Relaxed structures: MgCd3Se4

A uniaxial stress strained MgCd3Se4 along [100]. Positive strain is tensile. Indices refer to the conventional cell of the ordered crystal (Amm2). On the cubic axes of the simpler crystal in which Mg and Cd aren't told apart, [100] is of the type <110>. The atoms and the rest of the lattice relaxed, so that the only stress is the imposed one.

MgCd3Se4 (Amm2), relaxed in revPBE (VASP):
{"group": "Amm2", "cell": {"a": 4.397, "b": 8.784, "c": 12.411}, "sites": [["Cd", "2b", 0.5, 0, 0.5011], ["Cd", "4d", 0, 0.2483, 0.7499], ["Mg", "2b", 0.5, 0, 0.9988], ["Se", "2a", 0, 0, 0.3751], ["Se", "2a", 0, 0, 0.8808], ["Se", "4e", 0.5, 0.2439, 0.1221]]}

MgCd3Se4 (Amm2), relaxed in r2SCAN (VASP):
{"group": "Amm2", "cell": {"a": 4.312, "b": 8.616, "c": 12.166}, "sites": [["Cd", "2b", 0.5, 0, 0.5012], ["Cd", "4d", 0, 0.2477, 0.7499], ["Mg", "2b", 0.5, 0, 0.9988], ["Se", "2a", 0, 0, 0.3749], ["Se", "2a", 0, 0, 0.881], ["Se", "4e", 0.5, 0.2438, 0.1222]]}

MgCd3Se4 (Amm2), -3% uniaxial strain along [100], relaxed in PBE (Quantum ESPRESSO):
{"group": "Amm2", "cell": {"a": 4.225, "b": 8.697, "c": 12.535}, "sites": [["Cd", "2b", 0.5, 0, 0.5029], ["Cd", "4d", 0, 0.2483, 0.7514], ["Mg", "2b", 0.5, 0, 0.9999], ["Se", "2a", 0, 0, 0.3737], ["Se", "2a", 0, 0, 0.8789], ["Se", "4e", 0.5, 0.244, 0.1209]]}

MgCd3Se4 (Amm2), -3% uniaxial strain along [100], relaxed in revPBE (VASP):
{"group": "Amm2", "cell": {"a": 4.265, "b": 8.783, "c": 12.654}, "sites": [["Cd", "2b", 0.5, 0, 0.5027], ["Cd", "4d", 0, 0.2484, 0.7514], ["Mg", "2b", 0.5, 0, 0.9999], ["Se", "2a", 0, 0, 0.3737], ["Se", "2a", 0, 0, 0.8793], ["Se", "4e", 0.5, 0.2439, 0.1208]]}

MgCd3Se4 (Amm2), -3% uniaxial strain along [100], relaxed in r2SCAN (VASP):
{"group": "Amm2", "cell": {"a": 4.183, "b": 8.61, "c": 12.427}, "sites": [["Cd", "2b", 0.5, 0, 0.5031], ["Cd", "4d", 0, 0.2479, 0.7515], ["Mg", "2b", 0.5, 0, 0.9998], ["Se", "2a", 0, 0, 0.3735], ["Se", "2a", 0, 0, 0.8792], ["Se", "4e", 0.5, 0.2437, 0.1207]]}

MgCd3Se4 (Amm2), -1.5% uniaxial strain along [100], relaxed in PBE (Quantum ESPRESSO):
{"group": "Amm2", "cell": {"a": 4.291, "b": 8.698, "c": 12.413}, "sites": [["Cd", "2b", 0.5, 0, 0.502], ["Cd", "4d", 0, 0.2483, 0.7507], ["Mg", "2b", 0.5, 0, 0.9993], ["Se", "2a", 0, 0, 0.3744], ["Se", "2a", 0, 0, 0.8797], ["Se", "4e", 0.5, 0.2441, 0.1216]]}

MgCd3Se4 (Amm2), -1.5% uniaxial strain along [100], relaxed in revPBE (VASP):
{"group": "Amm2", "cell": {"a": 4.331, "b": 8.783, "c": 12.534}, "sites": [["Cd", "2b", 0.5, 0, 0.5019], ["Cd", "4d", 0, 0.2483, 0.7506], ["Mg", "2b", 0.5, 0, 0.9994], ["Se", "2a", 0, 0, 0.3744], ["Se", "2a", 0, 0, 0.8801], ["Se", "4e", 0.5, 0.2439, 0.1215]]}

MgCd3Se4 (Amm2), -1.5% uniaxial strain along [100], relaxed in r2SCAN (VASP):
{"group": "Amm2", "cell": {"a": 4.248, "b": 8.612, "c": 12.3}, "sites": [["Cd", "2b", 0.5, 0, 0.5021], ["Cd", "4d", 0, 0.2478, 0.7507], ["Mg", "2b", 0.5, 0, 0.9993], ["Se", "2a", 0, 0, 0.3742], ["Se", "2a", 0, 0, 0.8801], ["Se", "4e", 0.5, 0.2438, 0.1215]]}

MgCd3Se4 (Amm2), +1.5% uniaxial strain along [100], relaxed in PBE (Quantum ESPRESSO):
{"group": "Amm2", "cell": {"a": 4.421, "b": 8.702, "c": 12.153}, "sites": [["Cd", "2b", 0.5, 0, 0.5004], ["Cd", "4d", 0, 0.2482, 0.7492], ["Mg", "2b", 0.5, 0, 0.9981], ["Se", "2a", 0, 0, 0.3759], ["Se", "2a", 0, 0, 0.8814], ["Se", "4e", 0.5, 0.2441, 0.123]]}

MgCd3Se4 (Amm2), +1.5% uniaxial strain along [100], relaxed in revPBE (VASP):
{"group": "Amm2", "cell": {"a": 4.463, "b": 8.787, "c": 12.281}, "sites": [["Cd", "2b", 0.5, 0, 0.5003], ["Cd", "4d", 0, 0.2482, 0.7492], ["Mg", "2b", 0.5, 0, 0.9983], ["Se", "2a", 0, 0, 0.3758], ["Se", "2a", 0, 0, 0.8816], ["Se", "4e", 0.5, 0.2439, 0.1227]]}

MgCd3Se4 (Amm2), +1.5% uniaxial strain along [100], relaxed in r2SCAN (VASP):
{"group": "Amm2", "cell": {"a": 4.377, "b": 8.621, "c": 12.027}, "sites": [["Cd", "2b", 0.5, 0, 0.5005], ["Cd", "4d", 0, 0.2482, 0.7491], ["Mg", "2b", 0.5, 0, 0.9981], ["Se", "2a", 0, 0, 0.3759], ["Se", "2a", 0, 0, 0.8815], ["Se", "4e", 0.5, 0.2438, 0.1229]]}

MgCd3Se4 (Amm2), +3% uniaxial strain along [100], relaxed in PBE (Quantum ESPRESSO):
{"group": "Amm2", "cell": {"a": 4.487, "b": 8.706, "c": 12.017}, "sites": [["Cd", "2b", 0.5, 0, 0.4996], ["Cd", "4d", 0, 0.2482, 0.7485], ["Mg", "2b", 0.5, 0, 0.9975], ["Se", "2a", 0, 0, 0.3766], ["Se", "2a", 0, 0, 0.8821], ["Se", "4e", 0.5, 0.2441, 0.1236]]}

MgCd3Se4 (Amm2), +3% uniaxial strain along [100], relaxed in revPBE (VASP):
{"group": "Amm2", "cell": {"a": 4.529, "b": 8.791, "c": 12.151}, "sites": [["Cd", "2b", 0.5, 0, 0.4997], ["Cd", "4d", 0, 0.2483, 0.7486], ["Mg", "2b", 0.5, 0, 0.9977], ["Se", "2a", 0, 0, 0.3766], ["Se", "2a", 0, 0, 0.8823], ["Se", "4e", 0.5, 0.2439, 0.1233]]}

MgCd3Se4 (Amm2), +3% uniaxial strain along [100], relaxed in r2SCAN (VASP):
{"group": "Amm2", "cell": {"a": 4.442, "b": 8.629, "c": 11.881}, "sites": [["Cd", "2b", 0.5, 0, 0.4996], ["Cd", "4d", 0, 0.2481, 0.7484], ["Mg", "2b", 0.5, 0, 0.9975], ["Se", "2a", 0, 0, 0.3767], ["Se", "2a", 0, 0, 0.8824], ["Se", "4e", 0.5, 0.2438, 0.1235]]}

MgCd3Se4 (Amm2), +3% uniaxial strain along [100], other dimensions held, relaxed in PBE (Quantum ESPRESSO):
{"group": "Amm2", "cell": {"a": 4.487, "b": 8.699, "c": 12.286}, "sites": [["Cd", "2b", 0.5, 0, 0.4996], ["Cd", "4d", 0, 0.2484, 0.7485], ["Mg", "2b", 0.5, 0, 0.9977], ["Se", "2a", 0, 0, 0.3765], ["Se", "2a", 0, 0, 0.8817], ["Se", "4e", 0.5, 0.2443, 0.1237]]}

MgCd3Se4 (Amm2), +3% uniaxial strain along [100], other dimensions held, relaxed in revPBE (VASP):
{"group": "Amm2", "cell": {"a": 4.529, "b": 8.784, "c": 12.411}, "sites": [["Cd", "2b", 0.5, 0, 0.4996], ["Cd", "4d", 0, 0.2485, 0.7486], ["Mg", "2b", 0.5, 0, 0.9979], ["Se", "2a", 0, 0, 0.3765], ["Se", "2a", 0, 0, 0.8819], ["Se", "4e", 0.5, 0.244, 0.1234]]}

MgCd3Se4 (Amm2), +3% uniaxial strain along [100], other dimensions held, relaxed in r2SCAN (VASP):
{"group": "Amm2", "cell": {"a": 4.442, "b": 8.616, "c": 12.167}, "sites": [["Cd", "2b", 0.5, 0, 0.4994], ["Cd", "4d", 0, 0.2478, 0.7484], ["Mg", "2b", 0.5, 0, 0.9978], ["Se", "2a", 0, 0, 0.3763], ["Se", "2a", 0, 0, 0.8822], ["Se", "4e", 0.5, 0.2442, 0.1237]]}
